Relaxed structures: CdHgTe2

In CdHgTe2, one Hg atom in 7 was replaced by Al or In. All runs used one cell of 28 atoms, in which the atoms and the lattice relaxed.

CdHgTe2 (R3m), relaxed in PBE+D3 (CP2K):
{"group": "R3m", "cell": {"a": 4.653, "c": 22.771}, "sites": [["Cd", "3a", 0, 0, 0.9998], ["Hg", "3a", 0, 0, 0.5001], ["Te", "3a", 0, 0, 0.1247], ["Te", "3a", 0, 0, 0.6254]]}

Al substituting for Hg in CdHgTe2 (R3m), 1 in 7, relaxed in PBE (VASP):
{"group": "R3", "cell": {"a": 12.407, "c": 22.929}, "sites": [["Al", "3a", 0, 0, 0.2128], ["Cd", "3a", 0, 0, 0.7152], ["Cd", "9b", 0.0496, 0.8102, 0.3787], ["Cd", "9b", 0.1472, 0.4338, 0.7158], ["Hg", "9b", 0.0439, 0.8054, 0.8799], ["Hg", "9b", 0.1475, 0.428, 0.2158], ["Te", "3a", 0, 0, 0.3307], ["Te", "3a", 0, 0, 0.8396], ["Te", "9b", 0.048, 0.8089, 0.0061], ["Te", "9b", 0.0516, 0.815, 0.5036], ["Te", "9b", 0.1391, 0.4293, 0.3415], ["Te", "9b", 0.1542, 0.4433, 0.8424]]}

Al substituting for Hg in CdHgTe2 (R3m), 1 in 7, relaxed in PBE+D3 (CP2K):
{"group": "R3", "cell": {"a": 12.293, "c": 22.691}, "sites": [["Al", "3a", 0, 0, 0.7876], ["Cd", "3a", 0, 0, 0.2844], ["Cd", "9b", 0.0461, 0.2318, 0.9505], ["Cd", "9b", 0.1437, 0.7159, 0.2883], ["Hg", "9b", 0.0554, 0.2397, 0.4502], ["Hg", "9b", 0.1379, 0.7107, 0.7875], ["Te", "3a", 0, 0, 0.16], ["Te", "3a", 0, 0, 0.6695], ["Te", "9b", 0.0426, 0.2372, 0.3247], ["Te", "9b", 0.0439, 0.2237, 0.8241], ["Te", "9b", 0.142, 0.7143, 0.661], ["Te", "9b", 0.1502, 0.7199, 0.1632]]}

In substituting for Hg in CdHgTe2 (R3m), 1 in 7, relaxed in PBE (VASP):
{"group": "R3", "cell": {"a": 12.47, "c": 23.028}, "sites": [["Cd", "3a", 0, 0, 0.2854], ["Cd", "9b", 0.0474, 0.2367, 0.9527], ["Cd", "9b", 0.1413, 0.7154, 0.2862], ["Hg", "9b", 0.0505, 0.2361, 0.4517], ["Hg", "9b", 0.1404, 0.709, 0.7857], ["In", "3a", 0, 0, 0.7875], ["Te", "3a", 0, 0, 0.1609], ["Te", "3a", 0, 0, 0.6613], ["Te", "9b", 0.0462, 0.2376, 0.3263], ["Te", "9b", 0.0482, 0.2394, 0.8272], ["Te", "9b", 0.1428, 0.7143, 0.6601], ["Te", "9b", 0.1456, 0.7166, 0.1617]]}

In substituting for Hg in CdHgTe2 (R3m), 1 in 7, relaxed in PBE+D3 (CP2K):
{"group": "R3", "cell": {"a": 12.353, "c": 22.794}, "sites": [["Cd", "3a", 0, 0, 0.2853], ["Cd", "9b", 0.0475, 0.2366, 0.9525], ["Cd", "9b", 0.1418, 0.7155, 0.2865], ["Hg", "9b", 0.052, 0.2369, 0.4515], ["Hg", "9b", 0.1398, 0.7083, 0.7856], ["In", "3a", 0, 0, 0.7882], ["Te", "3a", 0, 0, 0.1607], ["Te", "3a", 0, 0, 0.6614], ["Te", "9b", 0.046, 0.2374, 0.3263], ["Te", "9b", 0.049, 0.241, 0.8271], ["Te", "9b", 0.1428, 0.7144, 0.66], ["Te", "9b", 0.1467, 0.7175, 0.1619]]}
